Crystal record: Ba3Ni2O5F2 (I4/mmm)

The starting structure is that of Ba3In2O5F2 (I4/mmm), with In replaced by Ni.

VASP relaxed the atoms and the lattice in PBE+U, with PBE PAW potentials (O, F, Ni_pv, Ba_sv_GW), a 520 eV cutoff, Gaussian smearing of 0.05 eV, U = 6.2 eV on Ni d and 6×6×6 k-points along the computed cell's own vectors. r2SCAN was run once at that geometry, with no U, from the same starting spins. The spins are collinear and spin–orbit coupling is left out, so no moment has an orbital part. An atom's moment is the part within a sphere round it, so the atoms' moments needn't add up to the cell's. In a test, such moments on V to Ni lay typically 0.2 to 0.4 μB from measured ordered moments. In a test, a search of spin orders like the one below ended with antiparallel spins for three in four known antiferromagnets, and with parallel ones for seven in eight ferromagnets.

Computing times, on virtual CPUs of a shared Intel Xeon server
Method | k-points | Work | Runs | Total CPU time
PBE+U (VASP) | 6×6×6 | 1 cell of 12 atoms, relaxed | 14 | 16 h
r2SCAN (VASP) | 6×6×6 | 1 cell of 12 atoms, fixed geometry | 1 | 63 min
A total includes any relaxation, mostly from another method's geometry, and further runs for band edges, spin states, other properties or references, whose cells and meshes can differ.

In a metal, r2SCAN tends to overstate moments. The PBE+U formation energy is against the pure elements, each relaxed by the same method but with no U on Ni. It includes the fitted corrections of Wang et al. (2021) that the Materials Project uses: −0.687 eV for each O, −0.462 eV for each F and −2.541 eV for each Ni. In a test on known compounds, such values lay typically 0.05 eV per atom from measured enthalpies, and over 0.18 in one case of ten. It doesn't show whether the crystal is stable against other compounds.

Net spin moment of the 12-atom cell: PBE+U gives 2.00 μB, r2SCAN gives 2.00 μB
Formation energy: PBE+U gives −2.476 eV/atom
Volume: PBE+U gives 15.06 Å³ per atom

In PBE+U the state given has parallel spins, and no gap or one of under 0.1 eV. Its spins started with sizes of 3 μB on Ni. The crystal was first relaxed from a start with parallel spins, and two other patterns of signs were then tried at that geometry. The first state is the one given. The nearest other had antiparallel spins that cancel, and lay within 1 meV per atom of Ni of it, above or below. So small a difference leaves the true order open. The relaxation kept the symmetry of the atoms and their starting spins. Any distortions of under 0.02 Å were then averaged out.

The crystal is tetragonal, I4/mmm (No. 139), with a = 3.942 Å, c = 23.255 Å. These and the sites are of the conventional cell, and the computed one has 12 atoms.

Element | Site | Position | Spin moment in PBE+U (μB) | Spin moment in r2SCAN (μB)
O | 8g | 0, 1/2, 0.0962 | −0.22 | −0.07
O | 2a | 0, 0, 0 | −0.15 | −0.06
F | 4e | 0, 0, 0.2060 | 0.01 | 0.01
Ni | 4e | 0, 0, 0.0839 | 1.56 | 1.15
Ba | 2b | 0, 0, 1/2 | 0.00 | 0.00
Ba | 4e | 0, 0, 0.3257 | 0.00 | 0.00